RbLaCl4 (R-3m)

The starting structure is that of SrCl2 (Fm-3m), with Sr replaced by equal parts of Rb and La in one ordered arrangement.

How was it computed?
The geometry is from PBE (VASP, 450 eV cutoff) under symmetry constraints. Values from the machine-learned potential PET-OMAD-S follow a separate relaxation.

What does the calculation predict?
Property | PBE | PET-OMAD-S
Band gap (eV) | 4.04 | n/a
Formation energy (eV/atom) | −2.299 | −2.057
Volume per atom (Å³) | 32.55 | 31.03
Mean static permittivity | 10.3 | n/a
Bulk modulus (GPa) | 21 | 40
Mean electronic permittivity | 2.95 | n/a
Shear modulus (GPa) | 10 | 19
Highest TO phonon at Γ (cm⁻¹) | 232 | 215

In PBE the gap is direct; the valence edge is mainly Cl p; the conduction edge is mainly La f.

What is known of its stability?
At 0 K, PBE finds no imaginary vibration at the zone centre.

Where are the atoms?
data_RbLaCl4
_symmetry_space_group_name_H-M 'R-3m'
_symmetry_Int_Tables_number 166
_cell_length_a 5.097
_cell_length_b 5.097
_cell_length_c 26.047
_cell_angle_alpha 90
_cell_angle_beta 90
_cell_angle_gamma 120
loop_
_atom_site_label
_atom_site_fract_x
_atom_site_fract_y
_atom_site_fract_z
Cl1 0 0 0.1409
Cl2 0 0 0.3938
Rb1 0 0 0
La1 0 0 0.5

Rb has 8 Cl at 3.34 to 3.67 Å; La has 8 Cl at 2.76 to 3.02 Å.

Computing times, on virtual CPUs of a shared server
Method | k-points | One run
PBE (VASP) | 6×6×6 | not given
PBE0@PBE (GPAW) | 4×4×4 | 14 min on 2 CPUs
PET-OMAD-S | n/a | under 1 s on 1 CPU
One run is the wall time to compute the 6-atom cell from scratch, at fixed geometry with those k-points, plus any analysis of its bands, orbitals and charges, which differs between methods.